Relaxed structures: In4SbP3

One point defect at a time was put into In4SbP3: P-on-Sb antisite; In vacancy. The perfect cell has 32 atoms. Its lattice was held, and the atoms relaxed.

A neutral P-on-Sb antisite in In4SbP3 (P-43m), 32-atom cell, relaxed in r2SCAN (VASP):
{"group": "I-43m", "cell": {"a": 12.136}, "sites": [["In", "8c", 0.1221, 0.1221, 0.1221], ["In", "24g", 0.1306, 0.3676, 0.3676], ["P", "2a", 0, 0, 0], ["P", "24g", 0.0002, 0.2472, 0.7528], ["Sb", "6b", 0, 0, 0.5]]}

A neutral In vacancy in In4SbP3 (P-43m), 32-atom cell, spin-polarized, relaxed in r2SCAN (VASP):
{"group": "R3m", "cell": {"a": 17.163, "c": 10.51}, "sites": [["In", "9b", 0.0783, 0.1566, 0.678], ["In", "9b", 0.1417, 0.0708, 0.338], ["In", "9b", 0.167, 0.3341, 0.3257], ["In", "18c", 0.0104, 0.2569, 0.0141], ["P", "9b", 0.0812, 0.1623, 0.9262], ["P", "9b", 0.1643, 0.0821, 0.5872], ["P", "18c", 0.0907, 0.4235, 0.9259], ["Sb", "3a", 0, 0, 0.0325], ["Sb", "9b", 0.1668, 0.3337, 0.5913]]}
